Relaxed structures: YTaO4

In YTaO4, one Y atom in 4 was replaced by Na or Cd. All runs used one cell of 24 atoms, in which the atoms and the lattice relaxed.

YTaO4 (P2/c), relaxed in r2SCAN+rVV10:
{"group": "P2/c", "cell": {"a": 5.104, "b": 5.426, "c": 5.293, "beta": 96.45}, "sites": [["O", "4g", 0.2518, 0.0812, 0.0982], ["O", "4g", 0.2672, 0.4383, 0.4903], ["Ta", "2f", 0.5, 0.3038, 0.25], ["Y", "2e", 0, 0.235, 0.75]]}

Na substituting for Y in YTaO4 (P2/c), 1 in 4, spin-polarized, relaxed in r2SCAN:
24
Lattice="4.49 0 5.3139 -5.1058 5.4944 0.021 -5.1058 -5.4944 0.021" pbc="T T T"
O -3.694 3.102 0.044
O -6.431 -3.09 0.085
O -6.535 2.48 0.15
O -9.016 0.474 0.577
O -3.71 0.348 0.678
Ta -2.707 -3.83 1.344
Y -0.18 -1.292 1.32
Ta -2.707 1.828 1.344
Y -5.234 -1.292 1.369
O -1.703 0.348 2.01
O -6.609 0.474 2.154
O -3.984 -3.014 2.56
O -4.089 2.404 2.625
O -1.72 3.102 2.644
O -1.675 -2.407 2.789
O 0.968 -0.472 3.113
O -4.24 -0.487 3.285
Na -0.462 1.247 4.001
Y -5.568 1.282 4.022
Ta -3.013 3.828 3.965
Ta -3.016 -1.666 4.059
O 3.316 -0.487 4.717
O -1.892 -0.472 4.89
O 0.752 -2.407 5.213

Na substituting for Y in YTaO4 (P2/c), 1 in 4, spin-polarized, relaxed in PBEsol:
24
Lattice="4.4868 0 5.2747 -5.1049 5.4472 0.0231 -5.1049 -5.4472 0.0231" pbc="T T T"
O -3.696 3.061 0.033
O -6.432 -3.058 0.09
O -6.526 2.485 0.157
O -9.011 0.454 0.577
O -3.727 0.323 0.666
Ta -2.707 -3.777 1.336
Y -0.171 -1.288 1.313
Ta -2.707 1.785 1.336
Y -5.243 -1.288 1.359
O -1.687 0.323 2.006
O -6.613 0.454 2.141
O -3.993 -2.962 2.539
O -4.087 2.389 2.605
O -1.718 3.061 2.639
O -1.658 -2.403 2.777
O 0.97 -0.453 3.088
O -4.246 -0.458 3.261
Ta -3.012 3.788 3.95
Ta -3.02 -1.659 4.02
Y -5.569 1.285 3.997
Na -0.464 1.25 3.973
O 3.319 -0.458 4.686
O -1.897 -0.453 4.859
O 0.731 -2.403 5.169

Na substituting for Y in YTaO4 (P2/c), 1 in 4, spin-polarized, relaxed in r2SCAN+rVV10:
24
Lattice="4.4883 0 5.2938 -5.0986 5.4543 0.0164 -5.0986 -5.4543 0.0164" pbc="T T T"
O -3.691 3.068 0.027
O -6.416 -3.059 0.09
O -6.519 2.467 0.146
O -8.997 0.451 0.561
O -3.692 0.323 0.653
Ta -2.702 -3.805 1.336
Y -0.176 -1.289 1.316
Ta -2.702 1.804 1.336
Y -5.228 -1.289 1.356
O -1.712 0.323 2.018
O -6.604 0.451 2.143
O -3.983 -2.987 2.542
O -4.086 2.395 2.598
O -1.713 3.068 2.645
O -1.664 -2.4 2.783
O 0.971 -0.448 3.099
O -4.232 -0.466 3.259
Ta -3.009 -1.646 4.032
Y -5.556 1.284 3.999
Na -0.458 1.258 3.983
Ta -3.005 3.809 3.95
O 3.316 -0.466 4.707
O -1.886 -0.448 4.866
O 0.749 -2.4 5.182

Cd substituting for Y in YTaO4 (P2/c), 1 in 4, spin-polarized, relaxed in r2SCAN:
24
Lattice="4.5327 0 5.2859 -5.0977 5.5692 -0.0276 -5.0977 -5.5692 -0.0276" pbc="T T T"
O -3.686 -2.399 0.006
O -3.665 3.246 0.088
O -8.995 0.523 0.495
O -3.858 0.517 0.526
Ta -2.69 -3.853 1.301
Y -5.231 -1.271 1.276
Y -0.149 -1.271 1.326
Ta -2.69 1.772 1.301
O -6.581 0.523 2.051
O -1.522 0.517 2.075
O -1.715 3.246 2.514
O -4.001 -3.175 2.646
O -1.694 -2.399 2.595
O -4.008 2.388 2.648
O -4.183 -0.514 3.144
O 0.964 -0.54 3.148
Ta -3.005 -1.726 3.947
Cd -0.424 1.144 3.944
Y -5.522 1.27 3.916
Ta -2.941 3.843 3.913
O -1.811 -0.54 4.74
O 3.336 -0.514 4.743
O -1.938 -3.181 5.211
O -1.945 2.394 5.214

Cd substituting for Y in YTaO4 (P2/c), 1 in 4, spin-polarized, relaxed in PBEsol:
24
Lattice="4.5156 0 5.2557 -5.0871 5.5171 -0.0201 -5.0871 -5.5171 -0.0201" pbc="T T T"
O -3.696 -2.398 -0.012
O -3.666 3.201 0.076
O -8.979 0.497 0.501
O -3.856 0.484 0.524
Ta -2.686 -3.82 1.299
Y -5.223 -1.274 1.279
Y -0.15 -1.274 1.319
Ta -2.686 1.734 1.299
O -6.568 0.497 2.057
O -1.517 0.484 2.073
O -1.707 3.201 2.522
O -4.005 -3.12 2.62
O -1.677 -2.398 2.61
O -4.011 2.381 2.623
O -4.182 -0.482 3.131
O 0.96 -0.51 3.122
Ta -3.005 -1.703 3.932
Cd -0.429 1.14 3.927
Y -5.516 1.277 3.907
Ta -2.939 3.814 3.901
O -1.818 -0.51 4.732
O 3.325 -0.482 4.723
O -1.933 -3.136 5.21
O -1.94 2.397 5.214

Cd substituting for Y in YTaO4 (P2/c), 1 in 4, spin-polarized, relaxed in r2SCAN+rVV10:
24
Lattice="4.5187 0 5.2665 -5.0932 5.5025 -0.0179 -5.0932 -5.5025 -0.0179" pbc="T T T"
O -6.45 -3.119 -0.023
O -6.463 2.392 -0.021
O -3.675 3.174 0.053
O -8.98 0.486 0.498
O -3.844 0.471 0.524
Ta -2.69 -3.82 1.303
Y -5.232 -1.28 1.286
Y -0.148 -1.28 1.32
Ta -2.69 1.735 1.303
O -6.587 0.486 2.072
O -1.537 0.471 2.082
O -4.011 -3.111 2.61
O -1.681 -2.391 2.63
O -4.024 2.384 2.611
O -1.706 3.174 2.553
O -4.179 -0.477 3.137
O 0.964 -0.497 3.127
Ta -3.005 -1.688 3.942
Cd -0.431 1.162 3.936
Y -5.524 1.278 3.919
Ta -2.95 3.815 3.913
O -1.826 -0.497 4.746
O 3.318 -0.477 4.735
O 0.819 -2.391 5.243
